Orthorhombic Al3NP2 from first principles

This crystal was derived from Ga3NP2 (Imm2; itself made from GaP by substitution) by replacing Ga by Al.

Method
PBEsol: plane-wave DFT (VASP), gave the structure
HSE06@PBE: hybrid DFT (GPAW), at the PBEsol geometry
PET-OMat-S: machine-learned potential, relaxed for itself

Computing times, on virtual CPUs of a shared server
Method | k-points | One run
PBEsol (VASP) | 7×7×7 | not given
SCAN (VASP) | 7×7×7 | not given
HSE06@PBE (GPAW) | 4×4×4 | 2.8 min on 2 CPUs
PET-OMat-S | n/a | under 1 s on 1 CPU
One run is the wall time to compute the 6-atom cell from scratch, at fixed geometry with those k-points, plus any analysis of its bands, orbitals and charges, which differs between methods.

The formation energy's elemental references include orthorhombic P. For the thermal conductivity, force constants were fitted to randomly displaced supercells, with k-meshes of their own, for the phonons' Boltzmann equation with three-phonon, four-phonon and isotope scattering. The crystal is perfect, ordered and at its 0 K volume, and conduction by electrons is left out. With PBEsol, half of 51 measured crystals came within a fifth and nine in ten within a factor of 1.7, not counting the softest and most anharmonic, for which no value is given. A random alloy can conduct several times less than an ordered one. A learned potential lacks long-range dipole forces, and is typically 10 to 25% from DFT.

Properties
Band gap (eV): PBEsol gives 0.22, HSE06@PBE gives 1.07
Formation energy (eV/atom): PBEsol gives −0.731, PET-OMat-S gives −0.741
Volume per atom (Å³): PBEsol gives 16.45, PET-OMat-S gives 16.76
Mean lattice thermal conductivity at 300 K (W/(m K)): PBEsol gives 42.9, PET-OMat-S gives 39.4
Bulk modulus (GPa): PBEsol gives 110, PET-OMat-S gives 101

The PBEsol gap is so narrow that the bands may be crossed or inverted.

Stability
At 0 K, PBEsol finds no imaginary vibration at the zone centre.

Structure
Orthorhombic, Imm2 (No. 44), with a = 3.592 Å, b = 10.925 Å, c = 5.031 Å
N 2b (1/2, 0, 0.249)
P 4d (0, 0.1630, 0.755)
Al 2a (0, 0, 0.061), 4d (0, 0.3567, 0.965)